Relaxed structures: Mo2WVSe5Te3

Hydrostatic pressure was applied to Mo2WVSe5Te3. The atoms and the lattice relaxed at each pressure.

Mo2WVSe5Te3 (Pm), at 1.5 GPa, relaxed in r2SCAN+D3(BJ) (VASP):
{"group": "Pm", "cell": {"a": 5.839, "b": 3.372, "c": 13.154, "beta": 90.29}, "sites": [["Mo", "1a", 0.8225, 0, 0.2545], ["Mo", "1b", 0.3222, 0.5, 0.2547], ["Se", "1a", 0.1541, 0, 0.1321], ["Se", "1a", 0.8383, 0, 0.6278], ["Se", "1b", 0.3479, 0.5, 0.6175], ["Se", "1b", 0.3494, 0.5, 0.8663], ["Se", "1b", 0.6568, 0.5, 0.3767], ["Te", "1a", 0.1566, 0, 0.3967], ["Te", "1a", 0.8438, 0, 0.8781], ["Te", "1b", 0.6531, 0.5, 0.1124], ["V", "1b", 0.665, 0.5, 0.742], ["W", "1a", 0.1904, 0, 0.7412]]}

Mo2WVSe5Te3 (Pm), at 1.5 GPa, relaxed in rev-vdW-DF2 (VASP):
{"group": "Pm", "cell": {"a": 5.84, "b": 3.373, "c": 13.146, "beta": 90.35}, "sites": [["Mo", "1a", 0.8219, 0, 0.2547], ["Mo", "1b", 0.3216, 0.5, 0.2546], ["Se", "1a", 0.1533, 0, 0.1304], ["Se", "1a", 0.8376, 0, 0.6258], ["Se", "1b", 0.349, 0.5, 0.6164], ["Se", "1b", 0.3505, 0.5, 0.8675], ["Se", "1b", 0.6565, 0.5, 0.3785], ["Te", "1a", 0.1563, 0, 0.3982], ["Te", "1a", 0.8445, 0, 0.88], ["Te", "1b", 0.6521, 0.5, 0.1109], ["V", "1b", 0.6677, 0.5, 0.7419], ["W", "1a", 0.1889, 0, 0.7412]]}

Mo2WVSe5Te3 (Pm), at 3 GPa, relaxed in r2SCAN+D3(BJ) (VASP):
{"group": "Pm", "cell": {"a": 5.81, "b": 3.354, "c": 12.942, "beta": 90.26}, "sites": [["Mo", "1a", 0.8233, 0, 0.2542], ["Mo", "1b", 0.3229, 0.5, 0.2542], ["Se", "1a", 0.155, 0, 0.1292], ["Se", "1a", 0.8374, 0, 0.6261], ["Se", "1b", 0.3478, 0.5, 0.6159], ["Se", "1b", 0.3485, 0.5, 0.869], ["Se", "1b", 0.6573, 0.5, 0.3787], ["Te", "1a", 0.1571, 0, 0.3984], ["Te", "1a", 0.8428, 0, 0.8803], ["Te", "1b", 0.6539, 0.5, 0.1099], ["V", "1b", 0.6642, 0.5, 0.7424], ["W", "1a", 0.1897, 0, 0.7417]]}

Mo2WVSe5Te3 (Pm), at 3 GPa, relaxed in rev-vdW-DF2 (VASP):
{"group": "Pm", "cell": {"a": 5.811, "b": 3.356, "c": 12.919, "beta": 90.31}, "sites": [["Mo", "1a", 0.8231, 0, 0.2541], ["Mo", "1b", 0.3226, 0.5, 0.2539], ["Se", "1a", 0.1545, 0, 0.1272], ["Se", "1a", 0.8366, 0, 0.624], ["Se", "1b", 0.3487, 0.5, 0.6149], ["Se", "1b", 0.3492, 0.5, 0.8705], ["Se", "1b", 0.6573, 0.5, 0.3804], ["Te", "1a", 0.1571, 0, 0.4], ["Te", "1a", 0.8431, 0, 0.8824], ["Te", "1b", 0.6533, 0.5, 0.1081], ["V", "1b", 0.6667, 0.5, 0.7425], ["W", "1a", 0.1878, 0, 0.7418]]}

Mo2WVSe5Te3 (Pm), at 4.5 GPa, relaxed in r2SCAN+D3(BJ) (VASP):
{"group": "Pm", "cell": {"a": 5.784, "b": 3.339, "c": 12.766, "beta": 90.22}, "sites": [["Mo", "1a", 0.8241, 0, 0.2538], ["Mo", "1b", 0.3235, 0.5, 0.2537], ["Se", "1a", 0.1558, 0, 0.1268], ["Se", "1a", 0.8367, 0, 0.6247], ["Se", "1b", 0.3477, 0.5, 0.6148], ["Se", "1b", 0.3477, 0.5, 0.8713], ["Se", "1b", 0.6578, 0.5, 0.3803], ["Te", "1a", 0.1576, 0, 0.3999], ["Te", "1a", 0.8418, 0, 0.8821], ["Te", "1b", 0.6549, 0.5, 0.1078], ["V", "1b", 0.6637, 0.5, 0.7428], ["W", "1a", 0.1888, 0, 0.7421]]}

Mo2WVSe5Te3 (Pm), at 4.5 GPa, relaxed in rev-vdW-DF2 (VASP):
{"group": "Pm", "cell": {"a": 5.785, "b": 3.341, "c": 12.737, "beta": 90.28}, "sites": [["Mo", "1a", 0.8241, 0, 0.2537], ["Mo", "1b", 0.3232, 0.5, 0.2533], ["Se", "1a", 0.1553, 0, 0.1245], ["Se", "1a", 0.8357, 0, 0.6227], ["Se", "1b", 0.3483, 0.5, 0.6137], ["Se", "1b", 0.3483, 0.5, 0.873], ["Se", "1b", 0.6579, 0.5, 0.382], ["Te", "1a", 0.1578, 0, 0.4015], ["Te", "1a", 0.8419, 0, 0.8842], ["Te", "1b", 0.6544, 0.5, 0.106], ["V", "1b", 0.666, 0.5, 0.743], ["W", "1a", 0.187, 0, 0.7424]]}

Mo2WVSe5Te3 (Pm), at 6 GPa, relaxed in r2SCAN+D3(BJ) (VASP):
{"group": "Pm", "cell": {"a": 5.76, "b": 3.326, "c": 12.604, "beta": 90.2}, "sites": [["Mo", "1a", 0.8249, 0, 0.2534], ["Mo", "1b", 0.324, 0.5, 0.2531], ["Se", "1a", 0.1564, 0, 0.1244], ["Se", "1a", 0.8358, 0, 0.6235], ["Se", "1b", 0.3471, 0.5, 0.8733], ["Se", "1b", 0.3473, 0.5, 0.6139], ["Se", "1b", 0.6582, 0.5, 0.3817], ["Te", "1a", 0.1583, 0, 0.4012], ["Te", "1a", 0.8406, 0, 0.8838], ["Te", "1b", 0.6559, 0.5, 0.1059], ["V", "1b", 0.6636, 0.5, 0.7432], ["W", "1a", 0.1876, 0, 0.7427]]}

Mo2WVSe5Te3 (Pm), at 6 GPa, relaxed in rev-vdW-DF2 (VASP):
{"group": "Pm", "cell": {"a": 5.759, "b": 3.326, "c": 12.6, "beta": 90.26}, "sites": [["Mo", "1a", 0.8248, 0, 0.2535], ["Mo", "1b", 0.3237, 0.5, 0.2528], ["Se", "1a", 0.1559, 0, 0.1224], ["Se", "1a", 0.835, 0, 0.6215], ["Se", "1b", 0.3477, 0.5, 0.8748], ["Se", "1b", 0.3481, 0.5, 0.6128], ["Se", "1b", 0.6583, 0.5, 0.3834], ["Te", "1a", 0.1585, 0, 0.4026], ["Te", "1a", 0.8409, 0, 0.8856], ["Te", "1b", 0.6553, 0.5, 0.1045], ["V", "1b", 0.6656, 0.5, 0.7432], ["W", "1a", 0.1862, 0, 0.7428]]}
